Tetragonal AuCuPS4 from first principles

This crystal was built from AgCuPS4 (I-4) by replacing Ag by Au.

The geometry is from PBEsol (GPAW, 550 eV cutoff) under symmetry constraints. Single-point runs followed with the hybrid HSE06 (VASP). Values from the machine-learned potential PET-OMat-S follow a separate relaxation.

Computing times, on virtual CPUs of a shared AMD EPYC server
Method | k-points | One run
PBEsol (GPAW) | 9×9×9 | 3.2 min on 8 CPUs
r2SCAN (VASP) | 9×9×9 | not given
mBEEF (VASP) | 9×9×9 | not given
HSE06 (VASP) | 8×8×8 | not given
PET-OMat-S | n/a | under 1 s on 1 CPU
One run is the wall time to compute the 7-atom cell from scratch, at fixed geometry with those k-points, plus any analysis of its bands, orbitals and charges, which differs between methods. HSE06 (VASP) takes its exact exchange from every second k-point along each axis.

The formation energy's elemental references include orthorhombic P and the S8 molecule. HSE06 tends to make a metal's bands too wide and its moments too large, so a GGA is often nearer to measurement. The density of states is a broadened average over interpolated bands, and can be 20% or more from the value at the Fermi level itself.

The crystal is tetragonal (I-4). Its primitive cell in fractional coordinates:
a, b, c = 5.955, 5.955, 5.955 Å; α, β, γ = 121.89°, 121.89°, 86.76°
P 0.25 0.75 0.5
S 0.165 0.6368 0.0636
S 0.3632 0.4268 0.5283
S 0.5732 0.1015 0.9364
S 0.8985 0.835 0.4717
Cu 0.5 0.5 0
Au 0 0 0

Formation energy (eV/atom): PBEsol gives −0.161, PET-OMat-S gives −0.138
Volume per atom (Å³): PBEsol gives 20.69, PET-OMat-S gives 21.64
Density of states at E_F (states/eV per atom): PBEsol gives 0.56, HSE06 gives 0.41

It has no band gap in PBEsol, and the states at the Fermi level are mainly S p, Cu d and Au d. It has none in HSE06 either.

At 0 K, PET-OMat-S finds a vibration that is very soft or unstable.